Monoclinic Sc2Zr2Fe2Si3Ge from first principles

Sc2Zr2Fe2Si3Ge was built from ScZrFeGe2 (C2/m) by replacing 75% of the Ge by Si in an ordered pattern.

How was it computed?
We optimised the atoms and lattice with plane-wave r2SCAN in our DFT code, keeping the symmetry. For comparison we relaxed it with the hybrid HSE06 (our DFT code) and PBEsol (our DFT code).

Computing times, on virtual CPUs of a shared AMD EPYC server
Method | k-points | One run
r2SCAN (our DFT code) | 10×10×4 | 3.2 min on 1 CPU
r2SCAN (VASP) | 10×10×4 | not given
PBEsol (our DFT code) | 10×10×4 | 1.9 min on 1 CPU
MS0 (VASP) | 10×10×4 | not given
r2SCAN+rVV10 (our DFT code) | 10×10×4 | 2.5 min on 1 CPU
HSE06 (our DFT code) | 10×10×4 | 2.3 min on 8 CPUs
HSE12s (our DFT code) | 10×10×4 | 2.5 min on 8 CPUs
One run is the wall time to compute the 10-atom cell from scratch, at fixed geometry with those k-points, plus any analysis of its bands, orbitals and charges, which differs between methods.

The properties listed below are for a state with no moment on Fe. HSE06 tends to make a metal's bands too wide and its moments too large, so a GGA is often nearer to measurement. The density of states is a broadened average over interpolated bands, and can be 20% or more from the value at the Fermi level itself.

What does the calculation predict?
Method | Formation energy (eV/atom) | Volume per atom (Å³) | Density of states within 0.4 eV of E_F (states/eV per atom)
r2SCAN | −0.702 | 16.18 | 0.63
HSE06 | −0.572 | 16.05 | 0.43
PBEsol | −0.843 | 15.86 | 0.70

It has no band gap in r2SCAN, and the states at the Fermi level are mainly Fe d and Zr d. It has none in HSE06 or HSE12s either.

What is known of its stability?
At 0 K, the machine-learned potential MACE-MPA-0 finds no imaginary vibration in a supercell of 40 atoms. Its r2SCAN energy of mixing from ScZrFeGe2 and ScZrFeSi2 in the C2/m structure is +17 meV/atom.

Where are the atoms?
The crystal is monoclinic (Cm). Its primitive cell in POSCAR format:
Sc2Zr2Fe2Si3Ge
1.0
4.9467 -1.9653 -0.0208
4.9467 1.9653 -0.0208
-4.5781 0 8.3417
Sc Fe Si Ge Zr
2 2 3 1 2
Direct
0.9982 0.9982 0.1727
0.9978 0.9978 0.8258
0.2808 0.2808 0.1267
0.7258 0.7258 0.8728
0.3462 0.3462 0.9286
0.4924 0.4924 0.6265
0.51 0.51 0.3747
0.6453 0.6453 0.0698
0.188 0.188 0.6019
0.8155 0.8155 0.4006